Relaxed structures from a DFT study of interstitial B in C (Fd-3m)

They can include metastable forms and reference structures, such as a clean host or a free molecule. Learned potentials proposed many of the starting structures, and made any amorphous part.

A periodic cell (BC128, charge -3), relaxed in DD-RSH-CAM:
129
Lattice="7.1195 -7.1195 0 7.1195 0 7.1195 0 -7.1195 7.1195" pbc="T T T"
C 6.673 -5.784 1.335
C 4.905 -4.002 1.339
C 3.148 -2.224 1.34
C 1.437 -0.452 1.401
C 7.58 -8.426 2.211
C 5.776 -6.67 2.221
C 4.003 -4.887 2.232
C 2.228 -3.103 2.228
C 6.681 -7.552 3.107
C 4.905 -5.78 3.118
C 8.463 -5.781 3.114
C 3.116 -3.997 3.122
C 6.695 -3.996 3.123
C 1.325 -2.217 3.112
C 4.91 -2.214 3.135
C 3.127 -0.429 3.13
C 7.565 -10.23 4.009
C 5.793 -8.446 4.002
C 9.336 -8.448 4.005
C 4.021 -6.663 4.005
C 7.564 -6.667 4
C 2.228 -4.891 4.016
C 5.792 -4.88 4.009
C 4.005 -3.103 4.016
C 6.676 -9.342 4.897
C 4.911 -7.557 4.896
C 8.447 -7.556 4.895
C 3.147 -5.778 4.895
C 6.682 -5.772 4.896
C 10.22 -5.773 4.897
C 1.325 -4.008 4.902
C 4.91 -3.983 4.905
C 8.472 -4.001 4.898
C 3.094 -2.222 4.898
C 6.718 -2.213 4.904
C 4.832 -0.426 4.872
C 7.58 -12.029 5.812
C 5.793 -10.237 5.793
C 9.335 -10.234 5.79
C 7.562 -8.45 5.789
C 11.08 -8.457 5.782
C 4.026 -8.449 5.789
C 2.276 -6.659 5.778
C 5.793 -6.663 5.789
C 9.327 -6.665 5.788
C 4.021 -4.878 5.791
C 7.564 -4.879 5.788
C 5.792 -3.084 5.804
C 8.542 -2.271 6.644
C 6.681 -11.132 6.686
C 4.91 -9.343 6.681
C 8.448 -9.344 6.683
C 3.146 -7.557 6.682
C 6.679 -7.557 6.681
C 10.204 -7.556 6.683
C 4.909 -5.771 6.683
C 8.447 -5.771 6.68
C 1.436 -5.721 6.667
C 11.927 -5.738 6.671
C 3.126 -3.99 6.69
C 6.679 -3.982 6.679
C 10.242 -3.999 6.676
C 4.832 -2.244 6.695
C 13.202 -7.438 6.801
C 7.565 -3.076 7.541
B 7.744 -13.775 7.588
C 5.777 -12.018 7.568
C 9.384 -11.983 7.558
C 4.022 -10.234 7.574
C 7.563 -10.239 7.571
C 11.1 -10.239 7.564
C 2.276 -8.46 7.58
C 9.327 -8.45 7.573
C 12.694 -8.454 7.614
C 5.793 -8.45 7.575
C 4.022 -6.665 7.573
C 7.561 -6.664 7.574
C 11.066 -6.657 7.582
C 5.791 -4.876 7.571
C 9.331 -4.877 7.573
C 6.664 -2.16 8.409
C 8.462 -11.125 8.457
C 6.682 -9.342 8.466
C 10.219 -9.342 8.466
C 4.909 -7.556 8.466
C 8.447 -7.558 8.467
C 11.924 -7.567 8.503
C 3.138 -5.773 8.466
C 6.676 -5.772 8.466
C 10.208 -5.77 8.468
C 4.898 -3.99 8.46
C 8.445 -3.98 8.457
C 7.557 -12.008 9.35
C 9.339 -10.235 9.346
C 12.907 -10.214 9.339
C 9.385 -13.799 9.377
C 11.137 -12.006 9.351
C 5.792 -10.23 9.357
C 7.565 -8.45 9.359
C 4.021 -8.448 9.36
C 11.085 -8.44 9.375
C 5.791 -6.667 9.361
C 9.331 -6.665 9.361
C 7.561 -4.882 9.355
C 10.241 -11.12 10.238
C 8.472 -9.34 10.237
C 12.015 -9.333 10.236
C 10.242 -7.562 10.239
C 4.898 -5.778 10.248
C 6.668 -3.995 10.243
C 6.679 -7.559 10.256
C 8.445 -5.781 10.257
C 11.1 -13.794 11.119
C 9.339 -12.012 11.124
C 12.907 -12.018 11.144
C 7.571 -10.226 11.132
C 11.141 -10.231 11.127
C 9.398 -8.448 11.095
C 5.792 -8.434 11.152
C 7.566 -6.696 11.161
C 12.015 -11.122 12.024
C 10.266 -9.346 12.011
C 8.544 -7.593 11.965
C 6.664 -5.83 12.077
C 7.781 -8.553 12.799
C 12.696 -13.748 12.9
C 11.086 -11.984 12.918
C 9.397 -10.263 12.91
C 7.353 -7.645 13.717

A periodic cell (BC128, charge +2, net moment 1 μB), relaxed in DD-RSH-CAM:
129
Lattice="7.1195 -7.1195 0 7.1195 0 7.1195 0 -7.1195 7.1195" pbc="T T T"
C 6.68 -5.903 1.331
C 4.851 -3.993 1.346
C 3.111 -2.227 1.332
C 1.347 -0.469 1.332
C 7.566 -8.469 2.22
C 5.763 -6.699 2.239
C 3.988 -4.902 2.228
C 2.223 -3.122 2.22
C 6.68 -7.579 3.114
C 4.89 -5.785 3.117
C 8.477 -5.812 3.129
C 3.112 -4.01 3.113
C 1.338 -2.233 3.109
C 4.89 -2.223 3.12
C 3.119 -0.452 3.111
C 6.661 -3.995 3.156
C 7.566 -10.241 3.993
C 5.782 -8.46 3.998
C 9.345 -8.461 3.999
C 4.004 -6.683 4.001
C 7.562 -6.688 4.01
C 2.229 -4.904 3.994
C 5.776 -4.902 4.018
C 4.002 -3.121 4.002
C 6.68 -9.345 4.88
C 4.897 -7.571 4.891
C 8.461 -7.571 4.891
C 3.12 -5.793 4.887
C 6.676 -5.791 4.897
C 10.237 -5.793 4.889
C 1.348 -4.01 4.872
C 4.894 -4.008 4.895
C 8.457 -4.011 4.896
C 3.119 -2.229 4.888
C 6.675 -2.228 4.896
C 4.896 -0.453 4.888
C 7.582 -12.036 5.734
C 5.764 -10.22 5.76
C 9.353 -10.247 5.773
C 4.004 -8.461 5.778
C 7.562 -8.453 5.774
C 11.125 -8.461 5.781
C 2.233 -6.69 5.771
C 5.784 -6.68 5.781
C 9.345 -6.679 5.781
C 4.011 -4.903 5.775
C 7.565 -4.901 5.784
C 5.786 -3.122 5.784
C 6.679 -11.128 6.557
C 4.891 -9.345 6.676
C 8.478 -9.332 6.65
C 3.12 -7.574 6.668
C 6.676 -7.564 6.669
C 10.237 -7.57 6.668
C 1.351 -5.805 6.656
C 4.899 -5.791 6.669
C 8.456 -5.79 6.671
C 12 -5.81 6.65
C 3.135 -4.012 6.66
C 6.677 -4.012 6.672
C 10.23 -4.01 6.669
C 4.898 -2.232 6.669
C 8.457 -2.234 6.669
C 6.678 -0.468 6.661
C 7.583 -13.847 7.543
C 9.39 -12.038 7.543
C 5.675 -12.017 7.563
C 3.986 -10.23 7.559
C 11.131 -10.241 7.558
C 7.564 -10.13 7.557
C 2.228 -8.466 7.558
C 9.351 -8.453 7.563
C 12.905 -8.468 7.559
C 5.776 -8.443 7.559
C 4.011 -6.686 7.557
C 7.564 -6.678 7.56
C 11.118 -6.685 7.562
C 5.787 -4.902 7.56
C 9.34 -4.9 7.56
C 7.565 -3.123 7.559
B 7.119 -11.577 8.004
C 8.565 -11.134 8.448
C 10.245 -9.346 8.447
C 12.011 -7.58 8.447
C 3.136 -5.801 8.449
C 6.678 -5.789 8.45
C 10.229 -5.791 8.45
C 4.9 -4.012 8.448
C 8.455 -4.011 8.45
C 6.678 -2.235 8.449
C 6.66 -9.306 8.465
C 4.894 -7.566 8.451
C 8.457 -7.564 8.45
C 9.353 -13.806 9.334
C 11.131 -12.022 9.339
C 12.905 -10.242 9.338
C 4.003 -8.458 9.341
C 11.124 -8.461 9.343
C 7.564 -8.444 9.348
C 5.785 -6.678 9.339
C 9.344 -6.681 9.34
C 7.566 -4.901 9.338
C 5.772 -10.228 9.354
C 9.363 -10.222 9.359
C 7.565 -12.022 9.451
C 10.246 -11.133 10.235
C 12.018 -9.352 10.227
C 8.45 -9.346 10.235
C 6.676 -7.564 10.232
C 10.235 -7.571 10.23
C 4.898 -5.791 10.229
C 8.457 -5.792 10.226
C 6.677 -4.011 10.225
C 11.126 -13.8 11.119
C 9.351 -12.019 11.127
C 12.905 -12.021 11.113
C 7.565 -10.232 11.138
C 11.125 -10.237 11.119
C 5.787 -8.457 11.122
C 9.345 -8.461 11.12
C 7.566 -6.684 11.114
C 12.011 -11.133 12
C 10.235 -9.351 12.01
C 8.457 -7.575 12.006
C 6.677 -5.8 11.992
C 12.911 -13.807 12.893
C 11.117 -12.018 12.894
C 9.343 -10.241 12.9
C 7.566 -8.466 12.896

A periodic cell (BC128, atomic moments summing to 0.7 μB), relaxed in r2SCAN:
129
Lattice="7.1195 -7.1195 0 7.1195 0 7.1195 0 -7.1195 7.1195" pbc="T T T"
C 6.503 -5.749 1.164
C 4.889 -4.014 1.31
C 3.126 -2.225 1.33
C 1.361 -0.443 1.368
C 7.581 -8.447 2.228
C 5.782 -6.644 2.208
C 4.007 -4.898 2.216
C 2.232 -3.114 2.22
C 7.594 -4.96 2.833
C 6.699 -7.546 3.105
C 4.896 -5.779 3.117
C 3.123 -4.008 3.103
C 1.343 -2.225 3.109
C 4.916 -2.248 3.108
C 3.141 -0.45 3.121
C 8.556 -5.848 3.315
C 6.646 -4 3.292
C 7.571 -10.232 3.985
C 9.355 -8.462 4.004
C 5.788 -8.444 3.987
C 4.011 -6.681 3.992
C 2.234 -4.9 3.985
C 4.014 -3.126 4
C 7.585 -6.724 4.082
C 5.745 -4.905 4.08
C 6.679 -9.339 4.869
C 4.902 -7.567 4.889
C 8.468 -7.595 4.925
C 3.133 -5.793 4.87
C 6.674 -5.805 4.944
C 10.269 -5.792 4.925
C 1.343 -4.002 4.862
C 4.885 -4.012 4.921
C 8.476 -4.002 4.943
C 3.13 -2.228 4.88
C 6.685 -2.212 4.924
C 4.903 -0.456 4.878
C 7.578 -12.013 5.736
C 5.777 -10.227 5.743
C 2.245 -6.68 5.743
C 9.36 -10.235 5.753
C 4.007 -8.457 5.777
C 7.569 -8.463 5.778
C 11.132 -8.461 5.779
C 5.784 -6.69 5.805
C 9.356 -6.687 5.803
C 4.016 -4.901 5.776
C 7.57 -4.901 5.814
C 5.788 -3.115 5.801
C 6.658 -11.114 6.599
C 8.463 -9.335 6.632
C 1.392 -5.77 6.59
C 11.979 -5.786 6.616
C 3.159 -4.001 6.633
C 6.653 -0.453 6.647
C 4.899 -9.348 6.66
C 3.121 -7.566 6.666
C 6.681 -7.581 6.681
C 10.242 -7.577 6.676
C 4.9 -5.792 6.681
C 8.463 -5.795 6.689
C 6.682 -4.005 6.689
C 10.24 -4.005 6.678
C 4.901 -2.225 6.679
C 8.46 -2.212 6.688
C 5.696 -12.002 7.441
C 9.415 -12.014 7.45
B 7.617 -13.797 7.513
C 7.567 -10.207 7.468
C 4.007 -10.231 7.562
C 11.135 -10.239 7.553
C 5.789 -8.473 7.563
C 9.345 -8.467 7.555
C 12.906 -8.451 7.556
C 2.236 -8.446 7.578
C 4.008 -6.683 7.563
C 7.568 -6.687 7.57
C 11.12 -6.677 7.552
C 5.788 -4.899 7.569
C 9.349 -4.898 7.569
C 7.57 -3.109 7.572
C 8.499 -11.114 8.228
C 6.696 -9.372 8.441
C 10.231 -9.365 8.443
C 12.014 -7.564 8.446
C 3.124 -5.78 8.445
C 10.238 -5.792 8.45
C 4.904 -7.577 8.451
C 8.461 -7.581 8.451
C 6.681 -5.793 8.453
C 4.902 -4.006 8.452
C 8.462 -4.005 8.453
C 6.684 -2.214 8.453
C 7.55 -12.095 8.657
C 11.129 -12.021 9.337
C 5.816 -10.279 9.342
C 9.318 -10.284 9.319
C 12.91 -10.231 9.336
C 4.021 -8.467 9.344
C 7.569 -8.476 9.336
C 11.121 -8.462 9.333
C 5.791 -6.687 9.339
C 9.347 -6.686 9.337
C 7.569 -4.899 9.338
C 9.365 -13.797 9.375
C 10.233 -11.148 10.23
C 8.443 -9.377 10.226
C 12.017 -9.343 10.221
C 6.683 -7.58 10.224
C 10.237 -7.577 10.224
C 4.903 -5.794 10.224
C 8.462 -5.793 10.222
C 6.68 -4.006 10.221
C 11.14 -13.803 11.127
C 12.907 -12.019 11.106
C 11.12 -10.236 11.108
C 5.796 -8.468 11.12
C 9.344 -8.473 11.11
C 7.57 -6.686 11.108
C 9.408 -12.028 11.211
C 7.564 -10.212 11.195
C 12.011 -11.127 11.988
C 10.237 -9.35 12.009
C 8.46 -7.576 11.998
C 6.681 -5.793 11.989
C 12.898 -13.805 12.875
C 11.12 -12.017 12.892
C 9.351 -10.226 12.926
C 7.563 -8.446 12.91
